Hexagonal YCuP from first principles

The starting structure is a calculated one from the Alexandria database (agm002178402).

Our DFT code relaxed the cell in PBEsol, with our DFT code's soft PAW datasets, plane waves to 420 eV, Gaussian smearing of 0.1 eV. A copy was also relaxed with the hybrid HSE06 (our DFT code).

Computing times, on virtual CPUs of a shared AMD EPYC server
Method | k-points | One run
PBEsol (our DFT code) | 11×11×10 | 17 s on 1 CPU
r2SCAN (our DFT code) | 11×11×10 | 29 s on 1 CPU
HISS (our DFT code) | 9×9×8 | 43 s on 2 CPUs
HSE06 (our DFT code) | 9×9×8 | 40 s on 2 CPUs
RPA@r2SCAN (VASP) | n/a | not given
One run is the wall time to compute the 3-atom cell from scratch, at fixed geometry with those k-points, plus any analysis of its bands, orbitals and charges, which differs between methods. The RPA's time for a cell covers about twenty starts of its program, on the primitive cell and several k-meshes, which count as one run.

The formation energy's elemental references include orthorhombic P. The plasma energy is the unscreened one, from the bands' slopes on the Fermi surface, which was sampled on a fine grid of its own, and not on the k-mesh. It is not the plasmon's energy, which is shifted by transitions between bands. Among metals that have been measured, Drude fits to optical data mostly come within 10% of such values for simple and noble metals. They are up to about 40% lower for transition metals and their compounds, and lower still for strongly correlated ones. The mean over directions is a root mean square. The resistivity is only the part that phonons cause in a perfect, ordered crystal, by the Boltzmann equation with harmonic phonons and no thermal expansion. In tests, half of 74 compounds measured 1.1 to 2 times r2SCAN's value, or 1.2 to 2.1 times PBEsol's, in part from their defects. A quarter measured more, carbides often several times as much, and a few about a third less than was computed. The mean over directions is the inverse of the mean conductivity, and is near a polycrystal's value. HSE06 tends to make a metal's bands too wide and its moments too large, so a GGA is often nearer to measurement.

data_YCuP
_symmetry_space_group_name_H-M 'P-6m2'
_symmetry_Int_Tables_number 187
_cell_length_a 3.894
_cell_length_b 3.894
_cell_length_c 3.892
_cell_angle_alpha 90
_cell_angle_beta 90
_cell_angle_gamma 120
loop_
_atom_site_label
_atom_site_fract_x
_atom_site_fract_y
_atom_site_fract_z
P1 0.6667 0.3333 0.5
Cu1 0.3333 0.6667 0.5
Y1 0 0 0

Property | Method and value
Formation energy (eV/atom) | PBEsol gives −1.095, HSE06 gives −1.142
Volume per atom (Å³) | PBEsol gives 17.03, HSE06 gives 17.60
Resistivity from phonons at 300 K (mean over directions), in μΩ cm | PBEsol gives 28.0
Drude plasma energy (mean over directions), in eV | PBEsol gives 4.11

It has no band gap in PBEsol, and the states at the Fermi level are mainly Y d. It has none in HISS or HSE06 either.

At 0 K, PBEsol finds no imaginary vibration in a supercell of 144 atoms. The RPA's numerical error is about 5 meV per atom in a crystal with a clear gap and 15 in one without, or at times three times that, so it doesn't resolve smaller differences. In RPA@r2SCAN (VASP), at the PBEsol geometry and so with some strain energy, this crystal's formation energy from the elements is −1.102 eV/atom.